Relaxed structures: GaAl2N3

In GaAl2N3, a fraction x of the Ga atoms was replaced by In. Every composition used one cell of 12 atoms with 2 of these sites, and the atoms and the lattice relaxed.

InGaAl4N6 (Cm), relaxed in PBEsol (VASP):
{"group": "Cm", "cell": {"a": 11.713, "b": 3.185, "c": 7.563, "beta": 104.92}, "sites": [["Al", "2a", 0.0517, 0, 0.6149], ["Al", "2a", 0.1087, 0, 0.2188], ["Al", "2a", 0.3939, 0, 0.2713], ["Al", "2a", 0.4477, 0, 0.8933], ["Ga", "2a", 0.2209, 0.5, 0.9515], ["In", "2a", 0.2761, 0.5, 0.5539], ["N", "2a", 0.0916, 0.5, 0.077], ["N", "2a", 0.1384, 0.5, 0.6897], ["N", "2a", 0.2621, 0, 0.3696], ["N", "2a", 0.3223, 0, 0.0134], ["N", "2a", 0.4394, 0.5, 0.7551], ["N", "2a", 0.4873, 0.5, 0.3516]]}

InAl2N3 (Cm), relaxed in PBEsol (VASP):
{"group": "Cm", "cell": {"a": 11.98, "b": 3.233, "c": 7.662, "beta": 104.74}, "sites": [["Al", "2a", 0.0497, 0, 0.6089], ["Al", "2a", 0.1047, 0, 0.2257], ["Al", "2a", 0.3952, 0, 0.2749], ["Al", "2a", 0.4502, 0, 0.8939], ["In", "2a", 0.2212, 0.5, 0.9532], ["In", "2a", 0.2782, 0.5, 0.5498], ["N", "2a", 0.0845, 0.5, 0.0878], ["N", "2a", 0.1343, 0.5, 0.6698], ["N", "2a", 0.2605, 0, 0.3659], ["N", "2a", 0.3366, 0, 0.0226], ["N", "2a", 0.4408, 0.5, 0.7535], ["N", "2a", 0.4841, 0.5, 0.3539]]}
